Relaxed structures: Mg3SnSe4

In Mg3SnSe4, every Sn atom was replaced by Ge or Pb. Each began in the structure of Mg3SnSe4, and the atoms and the lattice relaxed within its symmetry.

Mg3SnSe4 (I-42m), relaxed in rMS-RPBEl (VASP):
{"group": "I-42m", "cell": {"a": 6.236, "c": 12.324}, "sites": [["Mg", "2a", 0, 0, 0], ["Mg", "4d", 0, 0.5, 0.25], ["Se", "8i", 0.2279, 0.2279, 0.8652], ["Sn", "2b", 0, 0, 0.5]]}

Mg3SnSe4 (I-42m), relaxed in LDA (CP2K):
{"group": "I-42m", "cell": {"a": 6.119, "c": 12.102}, "sites": [["Mg", "2a", 0, 0, 0], ["Mg", "4d", 0, 0.5, 0.25], ["Se", "8i", 0.2293, 0.2293, 0.8659], ["Sn", "2b", 0, 0, 0.5]]}

Mg3GeSe4 (I-42m), relaxed in PBEsol (our DFT code):
{"group": "I-42m", "cell": {"a": 6.023, "c": 12.05}, "sites": [["Ge", "2b", 0, 0, 0.5], ["Mg", "2a", 0, 0, 0], ["Mg", "4d", 0, 0.5, 0.25], ["Se", "8i", 0.2402, 0.2402, 0.8709]]}

Mg3GeSe4 (I-42m), relaxed in rMS-RPBEl (VASP):
{"group": "I-42m", "cell": {"a": 6.097, "c": 12.258}, "sites": [["Ge", "2b", 0, 0, 0.5], ["Mg", "2a", 0, 0, 0], ["Mg", "4d", 0, 0.5, 0.25], ["Se", "8i", 0.2397, 0.2397, 0.8707]]}

Mg3GeSe4 (I-42m), relaxed in r2SCAN+D3(BJ) (GPAW):
{"group": "I-42m", "cell": {"a": 6.018, "c": 12.02}, "sites": [["Ge", "2b", 0, 0, 0.5], ["Mg", "2a", 0, 0, 0], ["Mg", "4d", 0, 0.5, 0.25], ["Se", "8i", 0.2382, 0.2382, 0.87]]}

Mg3GeSe4 (I-42m), relaxed in LDA (CP2K):
{"group": "I-42m", "cell": {"a": 5.996, "c": 11.997}, "sites": [["Ge", "2b", 0, 0, 0.5], ["Mg", "2a", 0, 0, 0], ["Mg", "4d", 0, 0.5, 0.25], ["Se", "8i", 0.2415, 0.2415, 0.8716]]}

Mg3PbSe4 (I-42m), relaxed in PBEsol (our DFT code):
{"group": "I-42m", "cell": {"a": 6.178, "c": 12.132}, "sites": [["Mg", "2a", 0, 0, 0], ["Mg", "4d", 0, 0.5, 0.25], ["Pb", "2b", 0, 0, 0.5], ["Se", "8i", 0.2249, 0.2249, 0.8635]]}

Mg3PbSe4 (I-42m), relaxed in rMS-RPBEl (VASP):
{"group": "I-42m", "cell": {"a": 6.262, "c": 12.341}, "sites": [["Mg", "2a", 0, 0, 0], ["Mg", "4d", 0, 0.5, 0.25], ["Pb", "2b", 0, 0, 0.5], ["Se", "8i", 0.2251, 0.2251, 0.8638]]}

Mg3PbSe4 (I-42m), relaxed in r2SCAN+D3(BJ) (GPAW):
{"group": "I-42m", "cell": {"a": 6.182, "c": 12.05}, "sites": [["Mg", "2a", 0, 0, 0], ["Mg", "4d", 0, 0.5, 0.25], ["Pb", "2b", 0, 0, 0.5], ["Se", "8i", 0.2236, 0.2236, 0.8629]]}

Mg3PbSe4 (I-42m), relaxed in LDA (CP2K):
{"group": "I-42m", "cell": {"a": 6.134, "c": 12.089}, "sites": [["Mg", "2a", 0, 0, 0], ["Mg", "4d", 0, 0.5, 0.25], ["Pb", "2b", 0, 0, 0.5], ["Se", "8i", 0.2273, 0.2273, 0.8649]]}

Mg3GeSe4 (I-42m), held on the lattice of Mg3SnSe4, relaxed in r2SCAN (our DFT code):
{"group": "I-42m", "cell": {"a": 6.175, "c": 12.151}, "sites": [["Ge", "2b", 0, 0, 0.5], ["Mg", "2a", 0, 0, 0], ["Mg", "4d", 0, 0.5, 0.25], ["Se", "8i", 0.2389, 0.2389, 0.8703]]}

Mg3GeSe4 (I-42m), held on the lattice of Mg3SnSe4, relaxed in PBEsol (our DFT code):
{"group": "I-42m", "cell": {"a": 6.147, "c": 12.141}, "sites": [["Ge", "2b", 0, 0, 0.5], ["Mg", "2a", 0, 0, 0], ["Mg", "4d", 0, 0.5, 0.25], ["Se", "8i", 0.2406, 0.2406, 0.871]]}

Mg3GeSe4 (I-42m), held on the lattice of Mg3SnSe4, relaxed in rMS-RPBEl (VASP):
{"group": "I-42m", "cell": {"a": 6.236, "c": 12.324}, "sites": [["Ge", "2b", 0, 0, 0.5], ["Mg", "2a", 0, 0, 0], ["Mg", "4d", 0, 0.5, 0.25], ["Se", "8i", 0.24, 0.24, 0.8708]]}

Mg3GeSe4 (I-42m), held on the lattice of Mg3SnSe4, relaxed in r2SCAN+D3(BJ) (GPAW):
{"group": "I-42m", "cell": {"a": 6.153, "c": 12.075}, "sites": [["Ge", "2b", 0, 0, 0.5], ["Mg", "2a", 0, 0, 0], ["Mg", "4d", 0, 0.5, 0.25], ["Se", "8i", 0.2389, 0.2389, 0.8703]]}

Mg3GeSe4 (I-42m), held on the lattice of Mg3SnSe4, relaxed in LDA (CP2K):
{"group": "I-42m", "cell": {"a": 6.118, "c": 12.106}, "sites": [["Ge", "2b", 0, 0, 0.5], ["Mg", "2a", 0, 0, 0], ["Mg", "4d", 0, 0.5, 0.25], ["Se", "8i", 0.242, 0.242, 0.8718]]}
